Crystal record: IrCu3Ag2 (P-3m1)

IrCu3Ag2 was modelled from NiCu3Al2 (P-3m1; itself made from Al by substitution) by replacing Al by Ag, then replacing Ni by Ir.

Method
r2SCAN: meta-GGA DFT (our DFT code), gave the structure
HSE06: hybrid DFT (our DFT code), relaxed for itself
PBEsol: plane-wave DFT (our DFT code), relaxed for itself
MACE-MPA-0: machine-learned potential, relaxed for itself

Computing times, on virtual CPUs of a shared AMD EPYC server
Method | k-points | One run
r2SCAN (our DFT code) | 16×16×3 | 57 s on 1 CPU
PBEsol (our DFT code) | 16×16×3 | 40 s on 1 CPU
r2SCAN+rVV10 (our DFT code) | 16×16×3 | 38 s on 1 CPU
OFR2 (VASP) | 16×16×3 | not given
HSE06 (our DFT code) | 13×13×3 | 87 s on 6 CPUs
MACE-MPA-0 | n/a | under 1 s on 1 CPU
One run is the wall time to compute the 6-atom cell from scratch, at fixed geometry with those k-points, plus any analysis of its bands, orbitals and charges, which differs between methods.

HSE06 tends to make a metal's bands too wide and its moments too large, so a GGA is often nearer to measurement. The density of states is a broadened average over interpolated bands, and can be 20% or more from the value at the Fermi level itself.

Structure
The crystal is trigonal (P-3m1). Its primitive cell in POSCAR format:
IrCu3Ag2
1.0
0 1.3622 -2.3594
0 1.3622 2.3594
13.0209 0 0
Ag Ir Cu
2 1 3
Direct
0.3333 0.6667 0.6701
0.6667 0.3333 0.3299
0 0 0
0.3333 0.6667 0.1602
0.6667 0.3333 0.8398
0 0 0.5

Properties
Property | r2SCAN | HSE06 | PBEsol | MACE-MPA-0
Formation energy (eV/atom) | 0.135 | 0.123 | 0.127 | 0.139
Volume per atom (Å³) | 13.95 | 14.26 | 13.68 | 14.53
Bulk modulus (GPa) | n/a | 141 | 175 | 131
Density of states at E_F (states/eV per atom) | 0.52 | 0.40 | 0.54 | n/a
Shear modulus (GPa) | n/a | 52 | 63 | 48
Debye temperature from elasticity (K) | n/a | 292 | 319 | 280
Highest phonon at Γ (cm⁻¹) | 231 | 222 | 237 | 194

It has no band gap in r2SCAN. It has none in HSE06 either.

Stability
At 0 K, r2SCAN finds no imaginary vibration at the zone centre. In r2SCAN it is unstable against its elements.